Relaxed structures: ZrSnS4

In ZrSnS4, one Sn atom in 4 was replaced by Mo, In or Bi. All runs used one cell of 24 atoms, in which the atoms and the lattice relaxed.

ZrSnS4 (Pmn21), relaxed in rev-vdW-DF2 (VASP):
{"group": "Pmn2_1", "cell": {"a": 3.664, "b": 6.448, "c": 11.706}, "sites": [["S", "2a", 0, 0.0776, 0.6234], ["S", "2a", 0, 0.4177, 0.1247], ["S", "2a", 0, 0.7438, 0.873], ["S", "2a", 0, 0.7591, 0.3731], ["Sn", "2a", 0, 0.4193, 0.4989], ["Zr", "2a", 0, 0.0823, 0.9984]]}

ZrSnS4 (Pmn21), relaxed in SCAN+rVV10 (VASP):
{"group": "Pmn2_1", "cell": {"a": 3.662, "b": 6.424, "c": 11.879}, "sites": [["S", "2a", 0, 0.0805, 0.6202], ["S", "2a", 0, 0.4191, 0.1211], ["S", "2a", 0, 0.7402, 0.8768], ["S", "2a", 0, 0.7568, 0.3761], ["Sn", "2a", 0, 0.4197, 0.4995], ["Zr", "2a", 0, 0.0813, 0.9978]]}

Mo substituting for Sn in ZrSnS4 (Pmn21), 1 in 4, spin-polarized, relaxed in r2SCAN+rVV10 (VASP):
24
Lattice="7.3345 0 0 3.6673 -6.3837 0.0326 -3.6673 0.0675 -11.7869" pbc="T T T"
S -1.838 -0.43 -10.367
S 1.838 -0.43 -10.367
S 0 -3.631 -10.348
S 3.667 -3.631 -10.333
S 0 -1.452 -7.451
S 3.667 -1.447 -7.368
S 1.622 -4.638 -7.186
S 5.712 -4.638 -7.186
Zr 1.738 -0.542 -5.997
Zr 5.596 -0.542 -5.997
Sn 3.667 -3.65 -5.945
Mo 7.335 -3.976 -5.554
S 3.667 -5.909 -4.458
S 1.737 -2.674 -4.52
S 5.598 -2.674 -4.52
S 7.335 -5.787 -4.294
S 5.506 -4.811 -1.474
S 9.163 -4.811 -1.474
S 3.667 -1.616 -1.494
S 7.335 -1.623 -1.491
Zr 3.667 -5.849 -0.016
Zr 7.335 -5.847 0.011
Sn 1.833 -2.659 -0.025
Sn 5.501 -2.659 -0.025

Mo substituting for Sn in ZrSnS4 (Pmn21), 1 in 4, spin-polarized, relaxed in rev-vdW-DF2 (VASP):
24
Lattice="7.3464 0 0 3.6732 -6.3836 0.0359 -3.6732 0.0741 -11.6808" pbc="T T T"
S -1.845 -0.406 -10.251
S 1.845 -0.406 -10.251
S 0 -3.642 -10.221
S 3.673 -3.638 -10.205
S 0 -1.454 -7.396
S 3.673 -1.413 -7.322
S 1.603 -4.638 -7.143
S 5.743 -4.638 -7.143
Sn 3.673 -3.641 -5.9
Zr 1.74 -0.534 -5.937
Zr 5.607 -0.534 -5.937
Mo 7.346 -3.96 -5.496
S 3.673 -5.923 -4.385
S 1.723 -2.661 -4.448
S 5.623 -2.661 -4.448
S 7.346 -5.78 -4.23
S 5.519 -4.834 -1.49
S 9.174 -4.834 -1.49
S 3.673 -1.61 -1.515
S 7.346 -1.62 -1.514
Zr 3.673 -5.85 -0.026
Zr 7.346 -5.852 0.022
Sn 1.837 -2.665 -0.025
Sn 5.509 -2.665 -0.025

Mo substituting for Sn in ZrSnS4 (Pmn21), 1 in 4, spin-polarized, relaxed in SCAN+rVV10 (VASP):
24
Lattice="7.3357 0 0 3.6678 -6.3915 0.0397 -3.6678 0.0806 -11.7912" pbc="T T T"
S -1.837 -0.423 -10.374
S 1.837 -0.423 -10.374
S 0 -3.643 -10.342
S 3.668 -3.647 -10.33
S 0 -1.405 -7.466
S 3.668 -1.422 -7.37
S 1.613 -4.623 -7.182
S 5.723 -4.623 -7.182
Sn 3.668 -3.629 -5.952
Zr 1.735 -0.519 -6.005
Zr 5.601 -0.519 -6.005
Mo 7.336 -3.973 -5.545
S 3.668 -5.896 -4.458
S 1.729 -2.656 -4.535
S 5.607 -2.656 -4.535
S 7.336 -5.781 -4.286
S 5.505 -4.826 -1.463
S 9.166 -4.826 -1.463
S 3.668 -1.646 -1.482
S 7.336 -1.649 -1.477
Zr 3.668 -5.875 -0.021
Zr 7.336 -5.877 -0.003
Sn 1.833 -2.677 0.005
Sn 5.503 -2.677 0.005

In substituting for Sn in ZrSnS4 (Pmn21), 1 in 4, relaxed in r2SCAN+rVV10 (VASP):
24
Lattice="7.3097 0 0 3.6548 -6.4742 -0.0114 -3.6548 -0.0265 -11.6916" pbc="T T T"
S 0 -3.791 -10.263
S 3.655 -3.789 -10.267
S -1.827 -0.549 -10.267
S 1.827 -0.549 -10.267
S 1.868 -4.846 -7.322
S 5.441 -4.846 -7.322
S 3.655 -1.564 -7.333
S 0 -1.524 -7.323
Sn 3.655 -3.769 -5.881
In 7.31 -3.777 -5.879
Zr 1.827 -0.539 -5.849
Zr 5.483 -0.539 -5.849
S 3.655 -5.972 -4.399
S 7.31 -6.022 -4.4
S 1.866 -2.713 -4.423
S 5.444 -2.713 -4.423
S 5.482 -4.893 -1.476
S 9.138 -4.893 -1.476
S 3.655 -1.674 -1.462
S 7.31 -1.672 -1.468
Zr 3.655 -5.948 -0.036
Zr 7.31 -5.949 -0.04
Sn 1.827 -2.713 -0.013
Sn 5.482 -2.713 -0.013

In substituting for Sn in ZrSnS4 (Pmn21), 1 in 4, relaxed in rev-vdW-DF2 (VASP):
24
Lattice="7.3161 0 0 3.658 -6.4939 -0.0297 -3.658 -0.0598 -11.5487" pbc="T T T"
Sn -1.83 -2.774 -11.531
Sn 1.83 -2.774 -11.531
S 0 -3.876 -10.102
S 3.658 -3.874 -10.107
S -1.827 -0.556 -10.119
S 1.827 -0.556 -10.119
S 1.866 -4.879 -7.276
S 5.45 -4.879 -7.276
S 3.658 -1.555 -7.282
S 0 -1.524 -7.27
Sn 3.658 -3.788 -5.819
In 7.316 -3.801 -5.819
Zr 1.828 -0.557 -5.78
Zr 5.488 -0.557 -5.78
S 7.316 -6.075 -4.337
S 3.658 -6.026 -4.338
S 1.86 -2.727 -4.344
S 5.456 -2.727 -4.344
S 5.485 -4.914 -1.509
S 9.147 -4.914 -1.509
S 3.658 -1.686 -1.476
S 7.316 -1.682 -1.48
Zr 3.658 -5.973 -0.086
Zr 7.316 -5.974 -0.098

Bi substituting for Sn in ZrSnS4 (Pmn21), 1 in 4, relaxed in r2SCAN+rVV10 (VASP):
24
Lattice="7.3775 0 0 3.6887 -6.4777 -0.0126 -3.6887 -0.0252 -11.806" pbc="T T T"
S 0 -3.774 -10.381
S 3.689 -3.77 -10.381
S -1.845 -0.537 -10.387
S 1.845 -0.537 -10.387
S 1.94 -4.919 -7.431
S 5.438 -4.919 -7.431
S 3.689 -1.597 -7.376
S 0 -1.54 -7.403
Sn 3.689 -3.786 -5.936
Bi 7.377 -3.788 -5.942
Zr 1.845 -0.557 -5.912
Zr 5.533 -0.557 -5.912
S 3.689 -5.976 -4.479
S 7.377 -6.032 -4.454
S 1.934 -2.671 -4.431
S 5.443 -2.671 -4.431
S 5.534 -4.882 -1.466
S 9.221 -4.882 -1.466
S 3.689 -1.659 -1.454
S 7.377 -1.659 -1.462
Zr 3.689 -5.936 -0.032
Zr 7.377 -5.932 -0.028
Sn 1.843 -2.702 -0.016
Sn 5.534 -2.702 -0.016

Bi substituting for Sn in ZrSnS4 (Pmn21), 1 in 4, relaxed in rev-vdW-DF2 (VASP):
24
Lattice="7.3817 0 0 3.6909 -6.502 -0.0123 -3.6909 -0.0251 -11.6458" pbc="T T T"
Sn -1.847 -2.738 -11.633
Sn 1.847 -2.738 -11.633
S 0 -3.823 -10.194
S 3.691 -3.819 -10.194
S -1.845 -0.516 -10.219
S 1.845 -0.516 -10.219
S 1.942 -4.944 -7.368
S 5.439 -4.944 -7.368
S 3.691 -1.572 -7.315
S 0 -1.534 -7.336
Sn 3.691 -3.789 -5.854
Bi 7.382 -3.798 -5.853
Zr 1.846 -0.555 -5.84
Zr 5.536 -0.555 -5.84
S 7.382 -6.069 -4.364
S 3.691 -6.009 -4.396
S 1.936 -2.651 -4.331
S 5.446 -2.651 -4.331
S 5.536 -4.918 -1.482
S 9.228 -4.918 -1.482
S 3.691 -1.672 -1.46
S 7.382 -1.671 -1.471
Zr 3.691 -5.966 -0.053
Zr 7.382 -5.96 -0.057

Bi substituting for Sn in ZrSnS4 (Pmn21), 1 in 4, relaxed in SCAN+rVV10 (VASP):
24
Lattice="7.3812 0 0 3.6906 -6.4771 -0.005 -3.6906 -0.0114 -11.8056" pbc="T T T"
S 0 -3.773 -10.381
S 3.691 -3.769 -10.38
S -1.846 -0.523 -10.396
S 1.846 -0.523 -10.396
S 1.942 -4.893 -7.412
S 5.439 -4.893 -7.412
S 3.691 -1.587 -7.378
S 0 -1.539 -7.402
Sn 3.691 -3.767 -5.911
Bi 7.381 -3.771 -5.905
Zr 1.846 -0.538 -5.932
Zr 5.535 -0.538 -5.932
S 3.691 -5.97 -4.482
S 7.381 -6.034 -4.448
S 1.941 -2.639 -4.416
S 5.44 -2.639 -4.416
S 5.536 -4.888 -1.466
S 9.227 -4.888 -1.466
S 7.381 -1.675 -1.453
S 3.691 -1.674 -1.443
Zr 3.691 -5.947 -0.039
Zr 7.381 -5.941 -0.037
Sn 1.844 -2.715 -0.007
Sn 5.537 -2.715 -0.007
